Relaxed structures: AgAlPt3O8

Biaxial strain was applied to AgAlPt3O8 in the (0001) plane. Positive strain is tensile. The atoms and the rest of the lattice relaxed, so that the only stress is the imposed one.

AgAlPt3O8 (R3m), -2% biaxial strain in the (0001) plane, relaxed in PBEsol (VASP):
{"group": "R3m", "cell": {"a": 5.984, "c": 14.471}, "sites": [["Ag", "3a", 0, 0, 0.8599], ["Al", "3a", 0, 0, 0.1426], ["O", "3a", 0, 0, 0.4053], ["O", "3a", 0, 0, 0.5995], ["O", "9b", 0.1715, 0.3429, 0.7433], ["O", "9b", 0.1927, 0.3854, 0.9194], ["Pt", "9b", 0.0037, 0.5019, 0.0015]]}

AgAlPt3O8 (R3m), -1% biaxial strain in the (0001) plane, relaxed in PBEsol (VASP):
{"group": "R3m", "cell": {"a": 6.045, "c": 14.308}, "sites": [["Ag", "3a", 0, 0, 0.8623], ["Al", "3a", 0, 0, 0.1418], ["O", "3a", 0, 0, 0.4047], ["O", "3a", 0, 0, 0.6005], ["O", "9b", 0.1715, 0.343, 0.7425], ["O", "9b", 0.1936, 0.3871, 0.9194], ["Pt", "9b", 0.004, 0.502, 0.0017]]}

AgAlPt3O8 (R3m), +1% biaxial strain in the (0001) plane, relaxed in PBEsol (VASP):
{"group": "R3m", "cell": {"a": 6.167, "c": 13.997}, "sites": [["Ag", "3a", 0, 0, 0.8672], ["Al", "3a", 0, 0, 0.14], ["O", "3a", 0, 0, 0.4035], ["O", "3a", 0, 0, 0.6025], ["O", "9b", 0.1719, 0.3437, 0.7408], ["O", "9b", 0.195, 0.39, 0.9195], ["Pt", "9b", 0.0045, 0.5022, 0.002]]}

AgAlPt3O8 (R3m), +2% biaxial strain in the (0001) plane, relaxed in PBEsol (VASP):
{"group": "R3m", "cell": {"a": 6.228, "c": 13.847}, "sites": [["Ag", "3a", 0, 0, 0.8698], ["Al", "3a", 0, 0, 0.1391], ["O", "3a", 0, 0, 0.403], ["O", "3a", 0, 0, 0.6034], ["O", "9b", 0.1722, 0.3444, 0.7398], ["O", "9b", 0.1956, 0.3913, 0.9196], ["Pt", "9b", 0.0048, 0.5024, 0.0021]]}

AgAlPt3O8 (R3m), +2% biaxial strain in the (0001) plane, other dimensions held, relaxed in PBEsol (VASP):
{"group": "R3m", "cell": {"a": 6.228, "c": 14.151}, "sites": [["Ag", "3a", 0, 0, 0.8674], ["Al", "3a", 0, 0, 0.1385], ["O", "3a", 0, 0, 0.4013], ["O", "3a", 0, 0, 0.6046], ["O", "9b", 0.1712, 0.3424, 0.7406], ["O", "9b", 0.1953, 0.3905, 0.9203], ["Pt", "9b", 0.0049, 0.5025, 0.0018]]}
